Relaxed structures: BeCd3S2Te2

In BeCd3S2Te2, every Cd atom was replaced by Mg or Hg. Each began in the structure of BeCd3S2Te2, and the atoms and the lattice relaxed within its symmetry.

BeCd3S2Te2 (R3m), relaxed in SG4 (VASP):
{"group": "R3m", "cell": {"a": 4.186, "c": 41.43}, "sites": [["Be", "3a", 0, 0, 0.2545], ["Cd", "3a", 0, 0, 0.5023], ["Cd", "3a", 0, 0, 0.7554], ["Cd", "3a", 0, 0, 0.9905], ["S", "3a", 0, 0, 0.3042], ["S", "3a", 0, 0, 0.8155], ["Te", "3a", 0, 0, 0.0577], ["Te", "3a", 0, 0, 0.5698]]}

BeCd3S2Te2 (R3m), relaxed in optB88-vdW (VASP):
{"group": "R3m", "cell": {"a": 4.245, "c": 42.04}, "sites": [["Be", "3a", 0, 0, 0.7453], ["Cd", "3a", 0, 0, 0.0092], ["Cd", "3a", 0, 0, 0.2446], ["Cd", "3a", 0, 0, 0.4976], ["S", "3a", 0, 0, 0.1846], ["S", "3a", 0, 0, 0.6961], ["Te", "3a", 0, 0, 0.4303], ["Te", "3a", 0, 0, 0.9423]]}

BeCd3S2Te2 (R3m), relaxed in HISS (our DFT code):
{"group": "R3m", "cell": {"a": 4.207, "c": 41.615}, "sites": [["Be", "3a", 0, 0, 0.2549], ["Cd", "3a", 0, 0, 0.502], ["Cd", "3a", 0, 0, 0.7552], ["Cd", "3a", 0, 0, 0.9908], ["S", "3a", 0, 0, 0.3044], ["S", "3a", 0, 0, 0.8152], ["Te", "3a", 0, 0, 0.0579], ["Te", "3a", 0, 0, 0.5695]]}

BeMg3S2Te2 (R3m), relaxed in SG4 (VASP):
{"group": "R3m", "cell": {"a": 4.107, "c": 40.705}, "sites": [["Be", "3a", 0, 0, 0.2553], ["Mg", "3a", 0, 0, 0.5002], ["Mg", "3a", 0, 0, 0.7558], ["Mg", "3a", 0, 0, 0.99], ["S", "3a", 0, 0, 0.3063], ["S", "3a", 0, 0, 0.8157], ["Te", "3a", 0, 0, 0.058], ["Te", "3a", 0, 0, 0.5688]]}

BeMg3S2Te2 (R3m), relaxed in optB88-vdW (VASP):
{"group": "R3m", "cell": {"a": 4.144, "c": 40.967}, "sites": [["Be", "3a", 0, 0, 0.7446], ["Mg", "3a", 0, 0, 0.0095], ["Mg", "3a", 0, 0, 0.2445], ["Mg", "3a", 0, 0, 0.5], ["S", "3a", 0, 0, 0.1847], ["S", "3a", 0, 0, 0.6935], ["Te", "3a", 0, 0, 0.4316], ["Te", "3a", 0, 0, 0.9416]]}

BeMg3S2Te2 (R3m), relaxed in HISS (our DFT code):
{"group": "R3m", "cell": {"a": 4.123, "c": 40.827}, "sites": [["Be", "3a", 0, 0, 0.7445], ["Mg", "3a", 0, 0, 0.0096], ["Mg", "3a", 0, 0, 0.2445], ["Mg", "3a", 0, 0, 0.4999], ["S", "3a", 0, 0, 0.1848], ["S", "3a", 0, 0, 0.6937], ["Te", "3a", 0, 0, 0.4314], ["Te", "3a", 0, 0, 0.9416]]}

BeMg3S2Te2 (R3m), relaxed in HSE06 (VASP):
{"group": "R3m", "cell": {"a": 4.128, "c": 40.866}, "sites": [["Be", "3a", 0, 0, 0.2554], ["Mg", "3a", 0, 0, 0.5001], ["Mg", "3a", 0, 0, 0.7555], ["Mg", "3a", 0, 0, 0.9904], ["S", "3a", 0, 0, 0.3063], ["S", "3a", 0, 0, 0.8153], ["Te", "3a", 0, 0, 0.0584], ["Te", "3a", 0, 0, 0.5686]]}

BeHg3S2Te2 (R3m), relaxed in SG4 (VASP):
{"group": "R3m", "cell": {"a": 4.205, "c": 41.65}, "sites": [["Be", "3a", 0, 0, 0.2541], ["Hg", "3a", 0, 0, 0.5034], ["Hg", "3a", 0, 0, 0.7558], ["Hg", "3a", 0, 0, 0.9906], ["S", "3a", 0, 0, 0.3033], ["S", "3a", 0, 0, 0.8152], ["Te", "3a", 0, 0, 0.0573], ["Te", "3a", 0, 0, 0.5702]]}

BeHg3S2Te2 (R3m), relaxed in optB88-vdW (VASP):
{"group": "R3m", "cell": {"a": 4.272, "c": 42.529}, "sites": [["Be", "3a", 0, 0, 0.2543], ["Hg", "3a", 0, 0, 0.5039], ["Hg", "3a", 0, 0, 0.7559], ["Hg", "3a", 0, 0, 0.991], ["S", "3a", 0, 0, 0.3025], ["S", "3a", 0, 0, 0.8151], ["Te", "3a", 0, 0, 0.0571], ["Te", "3a", 0, 0, 0.5702]]}

BeHg3S2Te2 (R3m), relaxed in HISS (our DFT code):
{"group": "R3m", "cell": {"a": 4.22, "c": 41.598}, "sites": [["Be", "3a", 0, 0, 0.2544], ["Hg", "3a", 0, 0, 0.503], ["Hg", "3a", 0, 0, 0.7551], ["Hg", "3a", 0, 0, 0.9918], ["S", "3a", 0, 0, 0.3036], ["S", "3a", 0, 0, 0.8147], ["Te", "3a", 0, 0, 0.0579], ["Te", "3a", 0, 0, 0.5694]]}

BeHg3S2Te2 (R3m), held on the lattice of BeCd3S2Te2, relaxed in PBEsol (our DFT code):
{"group": "R3m", "cell": {"a": 4.187, "c": 41.387}, "sites": [["Be", "3a", 0, 0, 0.254], ["Hg", "3a", 0, 0, 0.5033], ["Hg", "3a", 0, 0, 0.7559], ["Hg", "3a", 0, 0, 0.9906], ["S", "3a", 0, 0, 0.3035], ["S", "3a", 0, 0, 0.8153], ["Te", "3a", 0, 0, 0.0574], ["Te", "3a", 0, 0, 0.5701]]}

BeHg3S2Te2 (R3m), held on the lattice of BeCd3S2Te2, relaxed in SG4 (VASP):
{"group": "R3m", "cell": {"a": 4.186, "c": 41.43}, "sites": [["Be", "3a", 0, 0, 0.254], ["Hg", "3a", 0, 0, 0.5035], ["Hg", "3a", 0, 0, 0.7559], ["Hg", "3a", 0, 0, 0.9905], ["S", "3a", 0, 0, 0.3033], ["S", "3a", 0, 0, 0.8154], ["Te", "3a", 0, 0, 0.0572], ["Te", "3a", 0, 0, 0.5702]]}

BeHg3S2Te2 (R3m), held on the lattice of BeCd3S2Te2, relaxed in optB88-vdW (VASP):
{"group": "R3m", "cell": {"a": 4.245, "c": 42.04}, "sites": [["Be", "3a", 0, 0, 0.746], ["Hg", "3a", 0, 0, 0.0092], ["Hg", "3a", 0, 0, 0.2441], ["Hg", "3a", 0, 0, 0.4961], ["S", "3a", 0, 0, 0.1847], ["S", "3a", 0, 0, 0.6974], ["Te", "3a", 0, 0, 0.4297], ["Te", "3a", 0, 0, 0.9429]]}

BeHg3S2Te2 (R3m), held on the lattice of BeCd3S2Te2, relaxed in HISS (our DFT code):
{"group": "R3m", "cell": {"a": 4.207, "c": 41.616}, "sites": [["Be", "3a", 0, 0, 0.2544], ["Hg", "3a", 0, 0, 0.5031], ["Hg", "3a", 0, 0, 0.7552], ["Hg", "3a", 0, 0, 0.9918], ["S", "3a", 0, 0, 0.3035], ["S", "3a", 0, 0, 0.8147], ["Te", "3a", 0, 0, 0.0578], ["Te", "3a", 0, 0, 0.5694]]}
